Relaxed structures: TiWO5

Biaxial strain was applied to TiWO5 in the (001) plane. Positive strain is tensile. Indices refer to the conventional cell of the ordered crystal (Pm). The atoms and the rest of the lattice relaxed, so that the only stress is the imposed one.

TiWO5 (Pm), unstable to distortion according to a learned potential, relaxed in r2SCAN (VASP):
{"group": "Pm", "cell": {"a": 6.144, "b": 3.708, "c": 7.357, "beta": 92.6}, "sites": [["O", "1a", 0.1116, 0, 0.5137], ["O", "1a", 0.308, 0, 0.2058], ["O", "1a", 0.3111, 0, 0.8537], ["O", "1a", 0.6773, 0, 0.2881], ["O", "1a", 0.7126, 0, 0.6444], ["O", "1a", 0.8511, 0, 0.9877], ["O", "1b", 0.0039, 0.5, 0.2466], ["O", "1b", 0.0176, 0.5, 0.773], ["O", "1b", 0.4359, 0.5, 0.5027], ["O", "1b", 0.5586, 0.5, 0.0118], ["Ti", "1a", 0.4518, 0, 0.4637], ["Ti", "1a", 0.9804, 0, 0.2392], ["W", "1a", 0.5221, 0, 0.034], ["W", "1a", 0.9839, 0, 0.7355]]}

TiWO5 (Pm), -2% biaxial strain in the (001) plane, relaxed in r2SCAN (VASP):
{"group": "Pm", "cell": {"a": 6.021, "b": 3.634, "c": 7.481, "beta": 92.32}, "sites": [["O", "1a", 0.1121, 0, 0.5158], ["O", "1a", 0.3046, 0, 0.2022], ["O", "1a", 0.3107, 0, 0.8545], ["O", "1a", 0.6739, 0, 0.2852], ["O", "1a", 0.706, 0, 0.6468], ["O", "1a", 0.8574, 0, 0.9894], ["O", "1b", 0.0034, 0.5, 0.2614], ["O", "1b", 0.021, 0.5, 0.7788], ["O", "1b", 0.4341, 0.5, 0.5043], ["O", "1b", 0.5673, 0.5, 0.0031], ["Ti", "1a", 0.4514, 0, 0.4604], ["Ti", "1a", 0.9789, 0, 0.2336], ["W", "1a", 0.5211, 0, 0.0326], ["W", "1a", 0.9841, 0, 0.7322]]}

TiWO5 (Pm), -2% biaxial strain in the (001) plane, relaxed in PBEsol (GPAW):
{"group": "Pm", "cell": {"a": 6.006, "b": 3.624, "c": 7.484, "beta": 92.39}, "sites": [["O", "1a", 0.1119, 0, 0.5163], ["O", "1a", 0.3061, 0, 0.2036], ["O", "1a", 0.31, 0, 0.8571], ["O", "1a", 0.6757, 0, 0.2869], ["O", "1a", 0.7063, 0, 0.6451], ["O", "1a", 0.8553, 0, 0.988], ["O", "1b", 0.0076, 0.5, 0.2601], ["O", "1b", 0.0213, 0.5, 0.7784], ["O", "1b", 0.4331, 0.5, 0.5068], ["O", "1b", 0.5673, 0.5, 0.0052], ["Ti", "1a", 0.4506, 0, 0.4594], ["Ti", "1a", 0.9775, 0, 0.2293], ["W", "1a", 0.52, 0, 0.0336], ["W", "1a", 0.9832, 0, 0.7303]]}

TiWO5 (Pm), -1% biaxial strain in the (001) plane, relaxed in r2SCAN (VASP):
{"group": "Pm", "cell": {"a": 6.082, "b": 3.671, "c": 7.413, "beta": 92.46}, "sites": [["O", "1a", 0.1112, 0, 0.5143], ["O", "1a", 0.3066, 0, 0.2043], ["O", "1a", 0.311, 0, 0.8539], ["O", "1a", 0.6761, 0, 0.2872], ["O", "1a", 0.7092, 0, 0.6457], ["O", "1a", 0.8539, 0, 0.9884], ["O", "1b", 0.0046, 0.5, 0.2526], ["O", "1b", 0.0196, 0.5, 0.7756], ["O", "1b", 0.4346, 0.5, 0.5036], ["O", "1b", 0.5626, 0.5, 0.0082], ["Ti", "1a", 0.4514, 0, 0.4622], ["Ti", "1a", 0.9797, 0, 0.2366], ["W", "1a", 0.5216, 0, 0.0334], ["W", "1a", 0.9839, 0, 0.7339]]}

TiWO5 (Pm), -1% biaxial strain in the (001) plane, relaxed in PBEsol (GPAW):
{"group": "Pm", "cell": {"a": 6.067, "b": 3.661, "c": 7.411, "beta": 92.54}, "sites": [["O", "1a", 0.111, 0, 0.5145], ["O", "1a", 0.3076, 0, 0.2052], ["O", "1a", 0.3108, 0, 0.8559], ["O", "1a", 0.6775, 0, 0.2889], ["O", "1a", 0.7098, 0, 0.644], ["O", "1a", 0.8518, 0, 0.9873], ["O", "1b", 0.0084, 0.5, 0.2517], ["O", "1b", 0.0199, 0.5, 0.7756], ["O", "1b", 0.4336, 0.5, 0.5061], ["O", "1b", 0.5625, 0.5, 0.0103], ["Ti", "1a", 0.4505, 0, 0.4615], ["Ti", "1a", 0.9784, 0, 0.2329], ["W", "1a", 0.5208, 0, 0.0342], ["W", "1a", 0.9834, 0, 0.7321]]}

TiWO5 (Pm), +1% biaxial strain in the (001) plane, relaxed in r2SCAN (VASP):
{"group": "Pm", "cell": {"a": 6.205, "b": 3.745, "c": 7.311, "beta": 92.75}, "sites": [["O", "1a", 0.1128, 0, 0.5137], ["O", "1a", 0.3089, 0, 0.2067], ["O", "1a", 0.3109, 0, 0.8537], ["O", "1a", 0.6777, 0, 0.2883], ["O", "1a", 0.7158, 0, 0.643], ["O", "1a", 0.8492, 0, 0.9874], ["O", "1b", 0.0019, 0.5, 0.2448], ["O", "1b", 0.0151, 0.5, 0.7708], ["O", "1b", 0.4379, 0.5, 0.5012], ["O", "1b", 0.5554, 0.5, 0.0141], ["Ti", "1a", 0.4526, 0, 0.4647], ["Ti", "1a", 0.9809, 0, 0.2409], ["W", "1a", 0.5226, 0, 0.0343], ["W", "1a", 0.9841, 0, 0.7364]]}

TiWO5 (Pm), +1% biaxial strain in the (001) plane, relaxed in PBEsol (GPAW):
{"group": "Pm", "cell": {"a": 6.19, "b": 3.734, "c": 7.301, "beta": 92.89}, "sites": [["O", "1a", 0.1124, 0, 0.5136], ["O", "1a", 0.3099, 0, 0.2075], ["O", "1a", 0.3107, 0, 0.8553], ["O", "1a", 0.6793, 0, 0.29], ["O", "1a", 0.7168, 0, 0.6412], ["O", "1a", 0.8466, 0, 0.9866], ["O", "1b", 0.0052, 0.5, 0.2427], ["O", "1b", 0.0153, 0.5, 0.7709], ["O", "1b", 0.437, 0.5, 0.5032], ["O", "1b", 0.5546, 0.5, 0.0164], ["Ti", "1a", 0.4519, 0, 0.4642], ["Ti", "1a", 0.98, 0, 0.2382], ["W", "1a", 0.5223, 0, 0.0352], ["W", "1a", 0.984, 0, 0.735]]}

TiWO5 (Pm), +2% biaxial strain in the (001) plane, relaxed in r2SCAN (VASP):
{"group": "Pm", "cell": {"a": 6.267, "b": 3.782, "c": 7.271, "beta": 92.9}, "sites": [["O", "1a", 0.1138, 0, 0.5139], ["O", "1a", 0.3098, 0, 0.2075], ["O", "1a", 0.311, 0, 0.8537], ["O", "1a", 0.678, 0, 0.2882], ["O", "1a", 0.7188, 0, 0.6417], ["O", "1a", 0.8476, 0, 0.9873], ["O", "1b", 0.0002, 0.5, 0.2441], ["O", "1b", 0.013, 0.5, 0.7689], ["O", "1b", 0.44, 0.5, 0.4997], ["O", "1b", 0.5528, 0.5, 0.0161], ["Ti", "1a", 0.4534, 0, 0.4653], ["Ti", "1a", 0.9808, 0, 0.2422], ["W", "1a", 0.5227, 0, 0.0345], ["W", "1a", 0.984, 0, 0.7371]]}

TiWO5 (Pm), +2% biaxial strain in the (001) plane, relaxed in PBEsol (GPAW):
{"group": "Pm", "cell": {"a": 6.251, "b": 3.771, "c": 7.258, "beta": 93.05}, "sites": [["O", "1a", 0.1137, 0, 0.5139], ["O", "1a", 0.3105, 0, 0.8554], ["O", "1a", 0.3107, 0, 0.2081], ["O", "1a", 0.6794, 0, 0.2898], ["O", "1a", 0.7199, 0, 0.6398], ["O", "1a", 0.8451, 0, 0.9866], ["O", "1b", 0.0028, 0.5, 0.2422], ["O", "1b", 0.0127, 0.5, 0.7689], ["O", "1b", 0.4392, 0.5, 0.5015], ["O", "1b", 0.552, 0.5, 0.0179], ["Ti", "1a", 0.4528, 0, 0.465], ["Ti", "1a", 0.9802, 0, 0.2396], ["W", "1a", 0.5228, 0, 0.0353], ["W", "1a", 0.9841, 0, 0.7358]]}

TiWO5 (Pm), +2% biaxial strain in the (001) plane, other dimensions held, relaxed in r2SCAN (VASP):
{"group": "Pm", "cell": {"a": 6.267, "b": 3.782, "c": 7.356, "beta": 92.66}, "sites": [["O", "1a", 0.1138, 0, 0.5154], ["O", "1a", 0.3104, 0, 0.2094], ["O", "1a", 0.3113, 0, 0.8574], ["O", "1a", 0.6796, 0, 0.2885], ["O", "1a", 0.7188, 0, 0.6419], ["O", "1a", 0.8455, 0, 0.987], ["O", "1b", 0.0013, 0.5, 0.2423], ["O", "1b", 0.0126, 0.5, 0.7687], ["O", "1b", 0.4412, 0.5, 0.498], ["O", "1b", 0.5509, 0.5, 0.0202], ["Ti", "1a", 0.4557, 0, 0.4629], ["Ti", "1a", 0.9796, 0, 0.2376], ["W", "1a", 0.5213, 0, 0.0359], ["W", "1a", 0.9839, 0, 0.7348]]}

TiWO5 (Pm), +2% biaxial strain in the (001) plane, other dimensions held, relaxed in PBEsol (GPAW):
{"group": "Pm", "cell": {"a": 6.251, "b": 3.771, "c": 7.346, "beta": 92.77}, "sites": [["O", "1a", 0.1142, 0, 0.5156], ["O", "1a", 0.311, 0, 0.8591], ["O", "1a", 0.311, 0, 0.2103], ["O", "1a", 0.6809, 0, 0.2901], ["O", "1a", 0.7202, 0, 0.6401], ["O", "1a", 0.8428, 0, 0.9863], ["O", "1b", 0.0034, 0.5, 0.2405], ["O", "1b", 0.0127, 0.5, 0.7687], ["O", "1b", 0.4408, 0.5, 0.4998], ["O", "1b", 0.5499, 0.5, 0.0225], ["Ti", "1a", 0.4552, 0, 0.4626], ["Ti", "1a", 0.9785, 0, 0.2345], ["W", "1a", 0.5209, 0, 0.0368], ["W", "1a", 0.9842, 0, 0.7333]]}
